Computed properties of BaSr2TeSeS (P1)

This crystal was derived from BaSr2S3 (Immm) by rearranging the Sr and Ba atoms into a pattern of space group C2/c, then replacing 33.3% of the S by Te in an ordered pattern, then making a 1 + 1 superlattice of S and Se (001) planes (on the ordered crystal's own axes).

Method
The geometry is from HSE06 (our DFT code, 420 eV cutoff). Values from r2SCAN (our DFT code) follow a separate relaxation.

Computing times, on virtual CPUs of a shared AMD EPYC server
Method | k-points | One run
HSE06 (our DFT code) | 4×4×4 | 1.7 min on 6 CPUs
HSE06 (VASP) | 2×2×2 | not given
r2SCAN (our DFT code) | 4×4×4 | 4.2 min on 1 CPU
mTASK (VASP) | 4×4×4 | not given
mBJ (VASP) | 4×4×4 | not given
One run is the wall time to compute the 12-atom cell from scratch, at fixed geometry with those k-points, plus any analysis of its bands, orbitals and charges, which differs between methods. Semilocal runs correct the energies, forces and stresses of HSE06 (VASP) for a coarse k-mesh, and a single run's time leaves them out.

Spin-orbit coupling is left out of the properties listed below, though the crystal holds Te. The formation energy's elemental references include the S8 molecule.

Structure
Triclinic, P1 (No. 1), with a = 7.906 Å, b = 7.932 Å, c = 7.936 Å, α = 60.0°, β = 80.4°, γ = 70.5°
Te (0.249, 0.262, 0.002), (0.751, 0.428, 0.668)
Se (0.747, 0.737, 0.009), (0.754, 0.085, 0.328)
S (0.247, 0.913, 0.656), (0.253, 0.582, 0.336)
Sr (0.491, 0.831, 0.338), (0.002, 0.331, 0.341), (0.010, 0.690, 0.647), (0.498, 0.512, 0.014)
Ba (0.492, 0.158, 0.653), (0.005, 0.972, 0.008)

Properties
Property | Method and value
Band gap (eV) | HSE06 gives 2.72, r2SCAN gives 2.32
Formation energy (eV/atom) | HSE06 gives −2.148, r2SCAN gives −2.259
Volume per atom (Å³) | HSE06 gives 33.87, r2SCAN gives 34.03

In HSE06 the gap is indirect; the valence edge is mainly Te p; the conduction edge is mainly Sr d and Ba d. mTASK in the program VASP disagrees on the band gap, giving 3.81 eV. The hybrid DD-RSH-CAM in the program VASP has no result, as it needs a permittivity, and no sound one was reached.

Stability
At 0 K, the machine-learned potential MACE-MPA-0+D3(BJ) finds no imaginary vibration at the zone centre.